Computed properties of AsGa2N3 (Imm2)

AsGa2N3 was built from InGa2N3 (Imm2; itself made from GaN by substitution) by replacing In by As.

Our DFT code relaxed the cell in PBEsol, with our DFT code's soft PAW datasets, plane waves to 420 eV, Gaussian smearing of 0.02 eV. That geometry also served for the hybrid HSE06 (our DFT code) and rVV10 (VASP). A copy was also relaxed with the machine-learned potential MACE-MPA-0+D3(BJ).

Computing times, on virtual CPUs of a shared Intel Xeon (Granite Rapids) server
Method | k-points | One run
PBEsol (our DFT code) | 8×8×8 | 56 s on 1 CPU
rVV10 (VASP) | 8×8×8 | not given
HSE06 (our DFT code) | 5×5×5 | 1.9 min on 2 CPUs
MACE-MPA-0+D3(BJ) | n/a | under 1 s on 1 CPU
One run is the wall time to compute the 6-atom cell from scratch, at fixed geometry with those k-points, plus any analysis of its bands, orbitals and charges, which differs between methods.

A machine-learned potential finds that this structure, once disturbed, distorts and gains at least 67 meV per atom. The HSE06 k-mesh misses a band edge, which was reached by a step of 0.48 eV along the PBEsol bands.

Property | Method and value
Band gap (eV) | PBEsol gives 0.11, HSE06 gives 0.74, rVV10 gives 0.23
Formation energy (eV/atom) | PBEsol gives 0.044, MACE-MPA-0+D3(BJ) gives −0.022
Volume per atom (Å³) | PBEsol gives 12.59, MACE-MPA-0+D3(BJ) gives 12.95
Highest TO phonon at Γ (cm⁻¹) | PBEsol gives 668, MACE-MPA-0+D3(BJ) gives 583

At 0 K, PBEsol finds it unstable against strain. In PBEsol it is unstable against its elements.

The crystal is orthorhombic, Imm2 (No. 44), with a = 3.172 Å, b = 10.563 Å, c = 4.510 Å. Its sites are N 4d (0, 0.1856, 0.738), 2b (1/2, 0, 0.284); Ga 4d (0, 0.3284, 0.000); As 2a (0, 0, 0.990). Ga has 4 N at 1.92 to 2.06 Å; As has 4 N at 2.07 to 2.27 Å.